Relaxed structures: WSTe

One point defect at a time was put into a sheet of WSTe: S vacancy; S-on-Te antisite. The perfect cell has 36 atoms. Its lattice was held, and the atoms relaxed.

A sheet of WSTe, relaxed in r2SCAN (VASP):
36
Lattice="0 11.6517 0 -10.0906 -5.8258 0 0 0 16.4145" pbc="T T F"
S -8.409 -4.855 6.522
S -6.727 -1.942 6.522
S -3.364 -1.942 6.522
S -8.409 0.971 6.522
S -5.045 0.971 6.522
S -1.682 0.971 6.522
S -6.727 3.884 6.522
S -3.364 3.884 6.522
S 0 3.884 6.522
S -5.045 6.797 6.522
S -1.682 6.797 6.522
S 0 9.71 6.522
W -6.727 -3.884 7.993
W -8.409 -0.971 7.993
W -5.045 -0.971 7.993
W -1.682 -0.971 7.993
W -6.727 1.942 7.993
W -3.364 1.942 7.993
W 0 1.942 7.993
W -8.409 4.855 7.993
W -5.045 4.855 7.993
W -1.682 4.855 7.993
W -3.364 7.768 7.993
W 0 7.768 7.993
Te -8.409 -4.855 9.885
Te -6.727 -1.942 9.885
Te -3.364 -1.942 9.885
Te -8.409 0.971 9.885
Te -5.045 0.971 9.885
Te -1.682 0.971 9.885
Te -6.727 3.884 9.885
Te -3.364 3.884 9.885
Te 0 3.884 9.885
Te -5.045 6.797 9.885
Te -1.682 6.797 9.885
Te 0 9.71 9.885

A neutral S vacancy in a sheet of WSTe, 36-atom cell, relaxed in r2SCAN (VASP):
35
Lattice="0 11.6517 0 -10.0906 -5.8258 0 0 0 16.4145" pbc="T T F"
S -10.058 -2.013 6.542
S -6.759 -2.013 6.542
S -3.344 -1.931 6.51
S -8.409 0.948 6.51
S -5.045 0.971 6.498
S -1.604 0.978 6.542
S -10.046 3.947 6.542
S -6.772 3.947 6.542
S -3.383 3.895 6.51
S -5.123 6.804 6.542
S -1.682 6.797 6.498
W -10.023 -3.923 8.041
W -6.795 -3.923 8.041
W -8.409 -1.001 7.993
W -5.042 -0.975 7.973
W -1.656 -0.956 7.993
W -10.086 1.941 7.973
W -6.732 1.941 7.973
W -3.362 1.947 7.973
W -8.409 4.933 8.041
W -5.071 4.87 7.993
W -1.685 4.851 7.973
W -3.365 7.772 7.973
Te -6.718 -1.955 9.883
Te -3.363 -1.941 9.861
Te -8.409 0.97 9.861
Te -5.045 0.971 9.86
Te -1.675 0.985 9.883
Te -10.075 3.883 9.883
Te -6.742 3.883 9.883
Te -3.365 3.884 9.861
Te -0.009 3.871 9.883
Te -5.052 6.811 9.883
Te -1.682 6.797 9.86
Te -8.409 -4.855 9.972

A neutral S vacancy in a sheet of WSTe, 36-atom cell, relaxed in PBE (VASP):
35
Lattice="0 11.6629 0 -10.1004 -5.8315 0 0 0 16.4145" pbc="T T F"
S -10.068 -2.016 6.528
S -6.766 -2.016 6.528
S -3.347 -1.932 6.497
S -8.417 0.949 6.497
S -5.05 0.972 6.483
S -1.605 0.98 6.528
S -3.387 3.899 6.497
S -10.054 3.952 6.528
S -6.78 3.952 6.528
S -5.129 6.812 6.528
S -1.683 6.803 6.483
W -10.037 -3.924 8.04
W -6.797 -3.924 8.04
W -8.417 -1.004 7.988
W -5.049 -0.975 7.968
W -1.656 -0.956 7.988
W -10.097 1.945 7.968
W -6.737 1.945 7.968
W -3.364 1.946 7.968
W -8.417 4.933 8.04
W -5.078 4.876 7.988
W -1.684 4.856 7.968
W -3.369 7.777 7.968
Te -6.725 -1.954 9.901
Te -3.366 -1.944 9.876
Te -8.417 0.971 9.876
Te -5.05 0.972 9.876
Te -1.679 0.985 9.901
Te -10.087 3.885 9.901
Te -6.747 3.885 9.901
Te -3.367 3.888 9.876
Te -0.009 3.878 9.901
Te -5.055 6.816 9.901
Te -1.683 6.803 9.876
Te -8.417 -4.86 9.989

A neutral S-on-Te antisite in a sheet of WSTe, 36-atom cell, relaxed in r2SCAN (VASP):
36
Lattice="0 11.6517 0 -10.0906 -5.8258 0 0 0 16.4145" pbc="T T F"
S -8.409 -4.855 6.413
S -10.089 -1.939 6.534
S -6.728 -1.939 6.534
S -3.375 -1.948 6.548
S -8.409 0.984 6.548
S -1.683 0.968 6.534
S -6.724 3.884 6.534
S -3.352 3.877 6.548
S -5.044 6.794 6.534
S -0.003 9.71 6.534
S -5.045 0.971 6.559
S -1.682 6.797 6.559
W -10.037 -3.915 7.972
W -6.781 -3.915 7.972
W -8.409 -0.968 8.003
W -5.053 -0.977 8.023
W -1.684 -0.972 8.003
W -3.355 1.938 8.023
W -10.089 1.952 8.023
W -6.729 1.952 8.023
W -1.674 4.849 8.023
W -8.409 4.917 7.972
W -5.043 4.853 8.003
W -3.373 7.764 8.023
S -8.409 -4.855 9.468
Te -10.065 -1.987 9.889
Te -6.752 -1.987 9.889
Te -3.361 -1.941 9.909
Te -8.409 0.968 9.909
Te -5.045 0.971 9.913
Te -1.63 0.972 9.889
Te -10.064 3.928 9.889
Te -6.754 3.928 9.889
Te -3.366 3.885 9.909
Te -5.097 6.798 9.889
Te -1.682 6.797 9.913

A neutral S-on-Te antisite in a sheet of WSTe, 36-atom cell, relaxed in PBE (VASP):
36
Lattice="0 11.6629 0 -10.1004 -5.8315 0 0 0 16.4145" pbc="T T F"
S -8.417 -4.86 6.402
S -3.378 -1.95 6.535
S -10.099 -1.941 6.521
S -6.735 -1.941 6.521
S -8.417 0.985 6.535
S -5.05 0.972 6.545
S -1.685 0.969 6.521
S -6.73 3.888 6.521
S -3.355 3.881 6.535
S -5.049 6.801 6.521
S -1.683 6.803 6.545
S -0.003 9.719 6.521
W -10.047 -3.918 7.97
W -6.787 -3.918 7.97
W -8.417 -0.969 7.999
W -5.058 -0.978 8.019
W -1.686 -0.973 7.999
W -3.358 1.94 8.019
W -6.734 1.954 8.019
W -8.417 4.921 7.97
W -5.048 4.858 7.999
W -1.675 4.854 8.019
W -3.376 7.771 8.019
W 0.001 7.785 8.019
S -8.417 -4.86 9.48
Te -10.076 -1.988 9.906
Te -6.758 -1.988 9.906
Te -3.364 -1.942 9.926
Te -8.417 0.969 9.926
Te -5.05 0.972 9.93
Te -1.633 0.973 9.906
Te -10.074 3.931 9.906
Te -6.76 3.931 9.906
Te -3.37 3.889 9.926
Te -5.101 6.805 9.906
Te -1.683 6.803 9.93
